Relaxed structures: CaTaNO2

In CaTaNO2, every Ca atom was replaced by Sr, Cd or Pb. Each began in the structure of CaTaNO2, and the atoms and the lattice relaxed within its symmetry.

CaTaNO2 (P4mm), unstable to distortion according to a learned potential, relaxed in HSE06 (our DFT code):
{"group": "P4mm", "cell": {"a": 3.841, "c": 4.533}, "sites": [["Ca", "1a", 0, 0, 0.0168], ["N", "1b", 0.5, 0.5, 0.8697], ["O", "2c", 0, 0.5, 0.3583], ["Ta", "1b", 0.5, 0.5, 0.4672]]}

CaTaNO2 (P4mm), unstable to distortion according to a learned potential, relaxed in PBEsol (our DFT code):
{"group": "P4mm", "cell": {"a": 3.864, "c": 4.373}, "sites": [["Ca", "1a", 0, 0, 0.0081], ["N", "1b", 0.5, 0.5, 0.8825], ["O", "2c", 0, 0.5, 0.36], ["Ta", "1b", 0.5, 0.5, 0.4597]]}

CaTaNO2 (P4mm), unstable to distortion according to a learned potential, relaxed in r2SCAN (our DFT code):
{"group": "P4mm", "cell": {"a": 3.837, "c": 4.551}, "sites": [["Ca", "1a", 0, 0, 0.0175], ["N", "1b", 0.5, 0.5, 0.8699], ["O", "2c", 0, 0.5, 0.3573], ["Ta", "1b", 0.5, 0.5, 0.4682]]}

CaTaNO2 (P4mm), unstable to distortion according to a learned potential, relaxed in WC (GPAW):
{"group": "P4mm", "cell": {"a": 3.879, "c": 4.347}, "sites": [["Ca", "1a", 0, 0, 0.0061], ["N", "1b", 0.5, 0.5, 0.8842], ["O", "2c", 0, 0.5, 0.361], ["Ta", "1b", 0.5, 0.5, 0.4578]]}

CaTaNO2 (P4mm), unstable to distortion according to a learned potential, relaxed in SCAN (VASP):
{"group": "P4mm", "cell": {"a": 3.823, "c": 4.576}, "sites": [["Ca", "1a", 0, 0, 0.0177], ["N", "1b", 0.5, 0.5, 0.8688], ["O", "2c", 0, 0.5, 0.3568], ["Ta", "1b", 0.5, 0.5, 0.47]]}

CaTaNO2 (P4mm), unstable to distortion according to a learned potential, relaxed in HISS+SOC (our DFT code):
{"group": "P4mm", "cell": {"a": 3.847, "c": 4.432}, "sites": [["Ca", "1a", 0, 0, 0.0121], ["N", "1b", 0.5, 0.5, 0.8738], ["O", "2c", 0, 0.5, 0.3604], ["Ta", "1b", 0.5, 0.5, 0.4635]]}

SrTaNO2 (P4mm), unstable to distortion according to a learned potential, relaxed in WC (GPAW):
{"group": "P4mm", "cell": {"a": 3.976, "c": 4.211}, "sites": [["N", "1b", 0.5, 0.5, 0.8944], ["O", "2c", 0, 0.5, 0.3872], ["Sr", "1a", 0, 0, 0.9531], ["Ta", "1b", 0.5, 0.5, 0.4483]]}

SrTaNO2 (P4mm), unstable to distortion according to a learned potential, relaxed in SCAN (VASP):
{"group": "P4mm", "cell": {"a": 3.954, "c": 4.333}, "sites": [["N", "1b", 0.5, 0.5, 0.8821], ["O", "2c", 0, 0.5, 0.3824], ["Sr", "1a", 0, 0, 0.9652], ["Ta", "1b", 0.5, 0.5, 0.4582]]}

SrTaNO2 (P4mm), unstable to distortion according to a learned potential, relaxed in HISS+SOC (our DFT code):
{"group": "P4mm", "cell": {"a": 3.958, "c": 4.229}, "sites": [["N", "1b", 0.5, 0.5, 0.888], ["O", "2c", 0, 0.5, 0.3855], ["Sr", "1a", 0, 0, 0.958], ["Ta", "1b", 0.5, 0.5, 0.4533]]}

CdTaNO2 (P4mm), unstable to distortion according to a learned potential, relaxed in PBEsol (our DFT code):
{"group": "P4mm", "cell": {"a": 3.787, "c": 4.513}, "sites": [["Cd", "1a", 0, 0, 0.9905], ["N", "1b", 0.5, 0.5, 0.8856], ["O", "2c", 0, 0.5, 0.3636], ["Ta", "1b", 0.5, 0.5, 0.4669]]}

CdTaNO2 (P4mm), unstable to distortion according to a learned potential, relaxed in r2SCAN (our DFT code):
{"group": "P4mm", "cell": {"a": 3.762, "c": 4.677}, "sites": [["Cd", "1a", 0, 0, 0.0022], ["N", "1b", 0.5, 0.5, 0.8734], ["O", "2c", 0, 0.5, 0.36], ["Ta", "1b", 0.5, 0.5, 0.4746]]}

CdTaNO2 (P4mm), unstable to distortion according to a learned potential, relaxed in WC (GPAW):
{"group": "P4mm", "cell": {"a": 3.807, "c": 4.464}, "sites": [["Cd", "1a", 0, 0, 0.9904], ["N", "1b", 0.5, 0.5, 0.8881], ["O", "2c", 0, 0.5, 0.364], ["Ta", "1b", 0.5, 0.5, 0.4638]]}

CdTaNO2 (P4mm), unstable to distortion according to a learned potential, relaxed in SCAN (VASP):
{"group": "P4mm", "cell": {"a": 3.749, "c": 4.704}, "sites": [["Cd", "1a", 0, 0, 0.0021], ["N", "1b", 0.5, 0.5, 0.872], ["O", "2c", 0, 0.5, 0.3599], ["Ta", "1b", 0.5, 0.5, 0.4763]]}

CdTaNO2 (P4mm), unstable to distortion according to a learned potential, relaxed in HISS+SOC (our DFT code):
{"group": "P4mm", "cell": {"a": 3.756, "c": 4.622}, "sites": [["Cd", "1a", 0, 0, 0.0061], ["N", "1b", 0.5, 0.5, 0.8722], ["O", "2c", 0, 0.5, 0.3595], ["Ta", "1b", 0.5, 0.5, 0.473]]}

PbTaNO2 (P4mm), unstable to distortion according to a learned potential, relaxed in PBEsol (our DFT code):
{"group": "P4mm", "cell": {"a": 3.954, "c": 4.31}, "sites": [["N", "1b", 0.5, 0.5, 0.8909], ["O", "2c", 0, 0.5, 0.385], ["Pb", "1a", 0, 0, 0.9548], ["Ta", "1b", 0.5, 0.5, 0.4544]]}

PbTaNO2 (P4mm), unstable to distortion according to a learned potential, relaxed in r2SCAN (our DFT code):
{"group": "P4mm", "cell": {"a": 3.946, "c": 4.444}, "sites": [["N", "1b", 0.5, 0.5, 0.8784], ["O", "2c", 0, 0.5, 0.3797], ["Pb", "1a", 0, 0, 0.9699], ["Ta", "1b", 0.5, 0.5, 0.4625]]}

PbTaNO2 (P4mm), unstable to distortion according to a learned potential, relaxed in WC (GPAW):
{"group": "P4mm", "cell": {"a": 3.961, "c": 4.304}, "sites": [["N", "1b", 0.5, 0.5, 0.8917], ["O", "2c", 0, 0.5, 0.3845], ["Pb", "1a", 0, 0, 0.9558], ["Ta", "1b", 0.5, 0.5, 0.4537]]}

PbTaNO2 (P4mm), unstable to distortion according to a learned potential, relaxed in SCAN (VASP):
{"group": "P4mm", "cell": {"a": 3.919, "c": 4.487}, "sites": [["N", "1b", 0.5, 0.5, 0.8754], ["O", "2c", 0, 0.5, 0.3755], ["Pb", "1a", 0, 0, 0.9782], ["Ta", "1b", 0.5, 0.5, 0.4656]]}

PbTaNO2 (P4mm), unstable to distortion according to a learned potential, relaxed in HISS+SOC (our DFT code):
{"group": "P4mm", "cell": {"a": 3.934, "c": 4.37}, "sites": [["N", "1b", 0.5, 0.5, 0.8815], ["O", "2c", 0, 0.5, 0.3796], ["Pb", "1a", 0, 0, 0.9687], ["Ta", "1b", 0.5, 0.5, 0.4608]]}

PbTaNO2 (P4mm), held on the lattice of CaTaNO2, relaxed in HSE06 (our DFT code):
{"group": "P4mm", "cell": {"a": 3.84, "c": 4.537}, "sites": [["N", "1b", 0.5, 0.5, 0.8764], ["O", "2c", 0, 0.5, 0.3752], ["Pb", "1a", 0, 0, 0.9725], ["Ta", "1b", 0.5, 0.5, 0.471]]}

PbTaNO2 (P4mm), held on the lattice of CaTaNO2, relaxed in PBEsol (our DFT code):
{"group": "P4mm", "cell": {"a": 3.863, "c": 4.373}, "sites": [["N", "1b", 0.5, 0.5, 0.8905], ["O", "2c", 0, 0.5, 0.3798], ["Pb", "1a", 0, 0, 0.9576], ["Ta", "1b", 0.5, 0.5, 0.4625]]}

PbTaNO2 (P4mm), held on the lattice of CaTaNO2, relaxed in r2SCAN (our DFT code):
{"group": "P4mm", "cell": {"a": 3.837, "c": 4.552}, "sites": [["N", "1b", 0.5, 0.5, 0.8766], ["O", "2c", 0, 0.5, 0.3745], ["Pb", "1a", 0, 0, 0.9727], ["Ta", "1b", 0.5, 0.5, 0.4718]]}

PbTaNO2 (P4mm), held on the lattice of CaTaNO2, relaxed in WC (GPAW):
{"group": "P4mm", "cell": {"a": 3.879, "c": 4.347}, "sites": [["N", "1b", 0.5, 0.5, 0.8923], ["O", "2c", 0, 0.5, 0.3801], ["Pb", "1a", 0, 0, 0.9571], ["Ta", "1b", 0.5, 0.5, 0.4606]]}

PbTaNO2 (P4mm), held on the lattice of CaTaNO2, relaxed in SCAN (VASP):
{"group": "P4mm", "cell": {"a": 3.822, "c": 4.578}, "sites": [["N", "1b", 0.5, 0.5, 0.8745], ["O", "2c", 0, 0.5, 0.3712], ["Pb", "1a", 0, 0, 0.9796], ["Ta", "1b", 0.5, 0.5, 0.4736]]}

PbTaNO2 (P4mm), held on the lattice of CaTaNO2, relaxed in HISS+SOC (our DFT code):
{"group": "P4mm", "cell": {"a": 3.847, "c": 4.432}, "sites": [["N", "1b", 0.5, 0.5, 0.8815], ["O", "2c", 0, 0.5, 0.3764], ["Pb", "1a", 0, 0, 0.9687], ["Ta", "1b", 0.5, 0.5, 0.4672]]}
